Relaxed structures: Na2CoSnO4

In Na2CoSnO4, one Sn atom in 4 was replaced by Sb, Pb or Bi. All runs used one cell of 32 atoms, in which the atoms and the lattice relaxed.

Na2CoSnO4 (P2/m), spin-polarized, relaxed in r2SCAN+rVV10:
{"group": "P2/m", "cell": {"a": 5.434, "b": 3.108, "c": 5.63, "beta": 109.05}, "sites": [["Co", "1f", 0, 0.5, 0.5], ["Na", "1a", 0, 0, 0], ["Na", "1e", 0.5, 0.5, 0], ["O", "2m", 0.2439, 0, 0.6997], ["O", "2n", 0.273, 0.5, 0.284], ["Sn", "1g", 0.5, 0, 0.5]]}

Sb substituting for Sn in Na2CoSnO4 (P2/m), 1 in 4, spin-polarized, relaxed in r2SCAN:
{"group": "C2/m", "cell": {"a": 10.962, "b": 12.454, "c": 6.466, "beta": 124.17}, "sites": [["Co", "8j", 0.2495, 0.3743, 0.5002], ["Na", "2a", 0, 0, 0], ["Na", "2b", 0, 0.5, 0], ["Na", "4g", 0, 0.2501, 0], ["Na", "8j", 0.2491, 0.3745, 0.9968], ["O", "4i", 0.2186, 0, 0.6957], ["O", "4i", 0.2262, 0.5, 0.6982], ["O", "8j", 0.0033, 0.12, 0.2876], ["O", "8j", 0.0043, 0.3745, 0.282], ["O", "8j", 0.2253, 0.2489, 0.6995], ["Sb", "2c", 0, 0, 0.5], ["Sn", "2d", 0, 0.5, 0.5], ["Sn", "4h", 0, 0.2514, 0.5]]}

Sb substituting for Sn in Na2CoSnO4 (P2/m), 1 in 4, spin-polarized, relaxed in PBEsol:
{"group": "C2/m", "cell": {"a": 10.937, "b": 12.444, "c": 6.485, "beta": 124.16}, "sites": [["Co", "8j", 0.2497, 0.374, 0.5003], ["Na", "2a", 0, 0, 0], ["Na", "2b", 0, 0.5, 0], ["Na", "4g", 0, 0.2503, 0], ["Na", "8j", 0.2491, 0.3745, 0.9967], ["O", "4i", 0.2211, 0, 0.6953], ["O", "4i", 0.2278, 0.5, 0.6972], ["O", "8j", 0.0058, 0.1206, 0.288], ["O", "8j", 0.0067, 0.3745, 0.283], ["O", "8j", 0.227, 0.249, 0.699], ["Sb", "2c", 0, 0, 0.5], ["Sn", "2d", 0, 0.5, 0.5], ["Sn", "4h", 0, 0.2515, 0.5]]}

Sb substituting for Sn in Na2CoSnO4 (P2/m), 1 in 4, spin-polarized, relaxed in r2SCAN+rVV10:
{"group": "C2/m", "cell": {"a": 10.917, "b": 12.419, "c": 6.437, "beta": 124.28}, "sites": [["Co", "8j", 0.2495, 0.3743, 0.5002], ["Na", "2a", 0, 0, 0], ["Na", "2b", 0, 0.5, 0], ["Na", "4g", 0, 0.2499, 0], ["Na", "8j", 0.2491, 0.3745, 0.9969], ["O", "4i", 0.2195, 0, 0.6973], ["O", "4i", 0.2272, 0.5, 0.7], ["O", "8j", 0.0034, 0.12, 0.287], ["O", "8j", 0.0044, 0.3745, 0.2812], ["O", "8j", 0.2264, 0.2489, 0.7012], ["Sb", "2c", 0, 0, 0.5], ["Sn", "2d", 0, 0.5, 0.5], ["Sn", "4h", 0, 0.2514, 0.5]]}

Pb substituting for Sn in Na2CoSnO4 (P2/m), 1 in 4, spin-polarized, relaxed in r2SCAN:
{"group": "C2/m", "cell": {"a": 10.952, "b": 12.576, "c": 6.477, "beta": 124.14}, "sites": [["Co", "8j", 0.2499, 0.1261, 0.4965], ["Na", "2a", 0, 0, 0], ["Na", "2b", 0, 0.5, 0], ["Na", "4g", 0, 0.254, 0], ["Na", "8j", 0.2496, 0.1259, 0.0003], ["O", "4i", 0.2273, 0.5, 0.7007], ["O", "4i", 0.2364, 0, 0.6993], ["O", "8j", 0.0056, 0.376, 0.2867], ["O", "8j", 0.0081, 0.132, 0.2791], ["O", "8j", 0.2268, 0.2496, 0.698], ["Pb", "2c", 0, 0, 0.5], ["Sn", "2d", 0, 0.5, 0.5], ["Sn", "4h", 0, 0.2515, 0.5]]}

Pb substituting for Sn in Na2CoSnO4 (P2/m), 1 in 4, spin-polarized, relaxed in PBEsol:
{"group": "C2/m", "cell": {"a": 10.958, "b": 12.53, "c": 6.501, "beta": 124.15}, "sites": [["Co", "8j", 0.2493, 0.1265, 0.4954], ["Na", "2a", 0, 0, 0], ["Na", "2b", 0, 0.5, 0], ["Na", "4g", 0, 0.2551, 0], ["Na", "8j", 0.249, 0.1258, 0.9995], ["O", "4i", 0.2285, 0.5, 0.7024], ["O", "4i", 0.2406, 0, 0.6938], ["O", "8j", 0.0067, 0.376, 0.2871], ["O", "8j", 0.0115, 0.1334, 0.2794], ["O", "8j", 0.2281, 0.2496, 0.6977], ["Pb", "2c", 0, 0, 0.5], ["Sn", "2d", 0, 0.5, 0.5], ["Sn", "4h", 0, 0.2515, 0.5]]}

Pb substituting for Sn in Na2CoSnO4 (P2/m), 1 in 4, spin-polarized, relaxed in r2SCAN+rVV10:
{"group": "C2/m", "cell": {"a": 10.913, "b": 12.541, "c": 6.445, "beta": 124.22}, "sites": [["Co", "8j", 0.25, 0.126, 0.4965], ["Na", "2a", 0, 0, 0], ["Na", "2b", 0, 0.5, 0], ["Na", "4g", 0, 0.2541, 0], ["Na", "8j", 0.2496, 0.1258, 0.0001], ["O", "4i", 0.2281, 0.5, 0.7022], ["O", "4i", 0.2372, 0, 0.7011], ["O", "8j", 0.0056, 0.376, 0.2858], ["O", "8j", 0.0081, 0.1319, 0.2782], ["O", "8j", 0.2276, 0.2495, 0.6995], ["Pb", "2c", 0, 0, 0.5], ["Sn", "2d", 0, 0.5, 0.5], ["Sn", "4h", 0, 0.2514, 0.5]]}

Bi substituting for Sn in Na2CoSnO4 (P2/m), 1 in 4, spin-polarized, relaxed in r2SCAN:
{"group": "C2/m", "cell": {"a": 10.991, "b": 12.629, "c": 6.494, "beta": 124.11}, "sites": [["Bi", "2c", 0, 0, 0.5], ["Co", "8j", 0.2499, 0.374, 0.5042], ["Na", "2a", 0, 0, 0], ["Na", "2b", 0, 0.5, 0], ["Na", "4g", 0, 0.2565, 0], ["Na", "8j", 0.2497, 0.1267, 0.0005], ["O", "4i", 0.2273, 0.5, 0.704], ["O", "4i", 0.2467, 0, 0.6982], ["O", "8j", 0.0059, 0.3766, 0.2886], ["O", "8j", 0.0097, 0.1366, 0.2762], ["O", "8j", 0.2267, 0.2499, 0.6965], ["Sn", "2d", 0, 0.5, 0.5], ["Sn", "4h", 0, 0.2525, 0.5]]}

Bi substituting for Sn in Na2CoSnO4 (P2/m), 1 in 4, spin-polarized, relaxed in PBEsol:
{"group": "C2/m", "cell": {"a": 10.966, "b": 12.586, "c": 6.517, "beta": 124.01}, "sites": [["Bi", "2c", 0, 0, 0.5], ["Co", "8j", 0.2498, 0.1263, 0.4957], ["Na", "2a", 0, 0, 0], ["Na", "2b", 0, 0.5, 0], ["Na", "4g", 0, 0.2572, 0], ["Na", "8j", 0.2494, 0.1266, 0.0004], ["O", "4i", 0.2285, 0.5, 0.7058], ["O", "4i", 0.2498, 0.5, 0.3044], ["O", "8j", 0.0078, 0.3766, 0.2895], ["O", "8j", 0.0122, 0.1375, 0.2765], ["O", "8j", 0.228, 0.2502, 0.6969], ["Sn", "2d", 0, 0.5, 0.5], ["Sn", "4h", 0, 0.2525, 0.5]]}

Bi substituting for Sn in Na2CoSnO4 (P2/m), 1 in 4, spin-polarized, relaxed in r2SCAN+rVV10:
{"group": "C2/m", "cell": {"a": 10.95, "b": 12.593, "c": 6.462, "beta": 124.18}, "sites": [["Bi", "2c", 0, 0, 0.5], ["Co", "8j", 0.2499, 0.374, 0.5043], ["Na", "2a", 0, 0, 0], ["Na", "2b", 0, 0.5, 0], ["Na", "4g", 0, 0.2569, 0], ["Na", "8j", 0.2496, 0.1266, 0.0001], ["O", "4i", 0.2282, 0.5, 0.7052], ["O", "4i", 0.2474, 0, 0.7], ["O", "8j", 0.0058, 0.3766, 0.2877], ["O", "8j", 0.0097, 0.1366, 0.2751], ["O", "8j", 0.2275, 0.2498, 0.698], ["Sn", "2d", 0, 0.5, 0.5], ["Sn", "4h", 0, 0.2524, 0.5]]}
